Relaxed structures: La2GaAl7

One point defect at a time was put into La2GaAl7: Al vacancy (site 2 of 5); La vacancy; Ga-on-La antisite. The perfect cell has 30 atoms. Its lattice was held, and the atoms relaxed.

La2GaAl7 (P-4m2), relaxed in r2SCAN (VASP):
{"group": "P-4m2", "cell": {"a": 4.374, "c": 11.014}, "sites": [["Al", "1b", 0.5, 0.5, 0], ["Al", "1c", 0.5, 0.5, 0.5], ["Al", "1d", 0, 0, 0.5], ["Al", "2g", 0, 0.5, 0.1316], ["Al", "2g", 0, 0.5, 0.3648], ["Ga", "1a", 0, 0, 0], ["La", "2g", 0, 0.5, 0.7509]]}

A neutral Al vacancy (site 2 of 5) in La2GaAl7 (P-4m2), 30-atom cell, relaxed in r2SCAN (VASP):
{"group": "C222", "cell": {"a": 6.186, "b": 18.558, "c": 11.014}, "sites": [["Al", "2b", 0, 0.5, 0], ["Al", "2d", 0, 0, 0.5], ["Al", "4g", 0, 0.163, 0], ["Al", "4h", 0, 0.1625, 0.5], ["Al", "4h", 0, 0.3303, 0.5], ["Al", "4k", 0.25, 0.25, 0.1281], ["Al", "4k", 0.25, 0.25, 0.3637], ["Al", "8l", 0.214, 0.4275, 0.6222], ["Al", "8l", 0.247, 0.4177, 0.8597], ["Ga", "2a", 0, 0, 0], ["Ga", "4g", 0, 0.3363, 0], ["La", "4k", 0.25, 0.25, 0.7512], ["La", "8l", 0.2421, 0.0853, 0.248]]}

A neutral Al vacancy (site 2 of 5) in La2GaAl7 (P-4m2), 30-atom cell, relaxed in PBEsol (VASP):
{"group": "C222", "cell": {"a": 6.103, "b": 18.309, "c": 11.091}, "sites": [["Al", "2b", 0, 0.5, 0], ["Al", "2d", 0, 0, 0.5], ["Al", "4g", 0, 0.1594, 0], ["Al", "4h", 0, 0.1612, 0.5], ["Al", "4h", 0, 0.3268, 0.5], ["Al", "4k", 0.25, 0.25, 0.1256], ["Al", "4k", 0.25, 0.25, 0.3585], ["Al", "8l", 0.1869, 0.4349, 0.6129], ["Al", "8l", 0.2438, 0.4187, 0.851], ["Ga", "2a", 0, 0, 0], ["Ga", "4g", 0, 0.3394, 0], ["La", "4k", 0.25, 0.25, 0.752], ["La", "8l", 0.2369, 0.0861, 0.247]]}

A neutral La vacancy in La2GaAl7 (P-4m2), 30-atom cell, relaxed in r2SCAN (VASP):
29
Lattice="4.3741 4.3741 0 -8.7482 4.3741 0 0 0 11.0144" pbc="T T T"
Al -2.174 2.167 -0.001
Al 2.174 2.207 -0.001
Ga -4.374 4.374 0.02
Al -2.187 6.561 0.021
Al -2.139 4.33 1.443
Al -6.61 4.418 1.443
Al 2.187 4.374 1.469
La -4.387 2.207 2.735
La -4.361 6.541 2.735
Al -2.155 4.34 4.012
Al -6.593 4.408 4.012
Al 2.187 4.374 4.017
Al -0.007 0.011 5.51
Al -2.178 2.181 5.513
Al 2.178 2.193 5.513
Al -4.374 4.374 5.485
Al 0.007 4.364 5.51
Al -2.187 6.561 5.483
Al -4.375 2.188 7.002
Al 0 2.187 7.024
Al -4.373 6.561 7.002
La -6.562 4.375 8.28
La -2.187 4.373 8.28
La 2.187 4.374 8.279
Al 0 2.187 9.543
Al -4.373 2.188 9.563
Al -4.375 6.56 9.563
Ga -0.018 0.01 11.007
Ga 0.018 4.364 11.007

A neutral La vacancy in La2GaAl7 (P-4m2), 30-atom cell, relaxed in PBEsol (VASP):
29
Lattice="4.3154 4.3154 0 -8.6308 4.3154 0 0 0 11.0908" pbc="T T T"
Ga -4.315 4.315 0.03
Al -2.158 6.473 0.03
Al -2.1 4.263 1.471
Al 2.158 4.315 1.498
Al -6.53 4.368 1.471
La -4.336 2.186 2.754
La -4.294 6.445 2.754
Al -2.118 4.275 4.018
Al 2.158 4.315 4.031
Al -6.513 4.356 4.018
Al -4.315 4.315 5.512
Al -2.158 6.473 5.511
Al -2.16 2.154 5.564
Al 2.16 2.161 5.564
Al 0.004 4.318 5.562
Al 4.311 4.313 5.562
Al -4.327 2.169 7.075
Al 0 2.158 7.092
Al -4.304 6.462 7.075
La -6.474 4.316 8.339
La -2.157 4.314 8.339
La 2.158 4.315 8.334
Al -4.326 2.168 9.604
Al 0 2.158 9.594
Al -4.305 6.462 9.604
Al -2.162 2.135 11.076
Al 2.162 2.181 11.076
Ga 0.021 4.319 11.073
Ga 4.295 4.312 11.073

A neutral Ga-on-La antisite in La2GaAl7 (P-4m2), 30-atom cell, relaxed in r2SCAN (VASP):
30
Lattice="4.3741 4.3741 0 -8.7482 4.3741 0 0 0 11.0144" pbc="T T T"
Ga -4.374 4.374 0.014
Al -2.187 6.561 0.01
Al -2.114 4.313 1.424
Al -6.634 4.435 1.424
Al 2.187 4.374 1.442
La -4.393 2.218 2.701
La -4.355 6.53 2.701
Ga 0 2.187 3.47
Al -2.15 4.339 3.988
Al -6.599 4.41 3.988
Al 2.187 4.374 3.986
Al -2.215 2.181 5.501
Al -4.374 4.374 5.458
Al 0.007 4.402 5.502
Al -6.534 6.567 5.501
Al -2.187 6.561 5.458
Al -4.381 8.721 5.502
Al 0 2.187 6.947
Al -4.399 2.213 7.001
Al -4.35 6.535 7.001
La -6.572 4.385 8.249
La -2.176 4.364 8.249
La 2.187 4.374 8.227
Al 0 2.187 9.486
Al -4.373 2.194 9.553
Al -4.375 6.554 9.553
Ga -0.029 0.021 10.969
Al -2.158 2.16 10.979
Al 2.158 2.214 10.979
Ga 0.029 4.353 10.969

A neutral Ga-on-La antisite in La2GaAl7 (P-4m2), 30-atom cell, relaxed in PBEsol (VASP):
30
Lattice="4.3154 4.3154 0 -8.6308 4.3154 0 0 0 11.0908" pbc="T T T"
Ga -4.315 4.315 0.037
Al -2.158 6.473 0.031
Al -2.07 4.241 1.463
Al 2.158 4.315 1.49
Al -6.561 4.39 1.463
La -4.334 2.189 2.733
La -4.296 6.442 2.733
Ga 0 2.158 3.239
Al -6.51 4.348 4.001
Al -2.121 4.283 4.001
Al 2.158 4.315 4.013
Al -2.169 2.158 5.546
Al -4.315 4.315 5.5
Al 0.002 4.327 5.548
Al -6.462 6.473 5.546
Al -2.158 6.473 5.502
Al -4.318 8.619 5.548
Al -4.334 2.179 7.067
Al 0 2.158 7.051
Al -4.297 6.451 7.067
La -6.485 4.324 8.313
La -2.146 4.307 8.313
La 2.158 4.315 8.288
Al -4.33 2.179 9.596
Al 0 2.158 9.566
Al -4.301 6.452 9.596
Ga 0.033 4.316 11.045
Ga 4.282 4.315 11.045
Al -2.154 2.125 11.054
Al 2.154 2.19 11.054
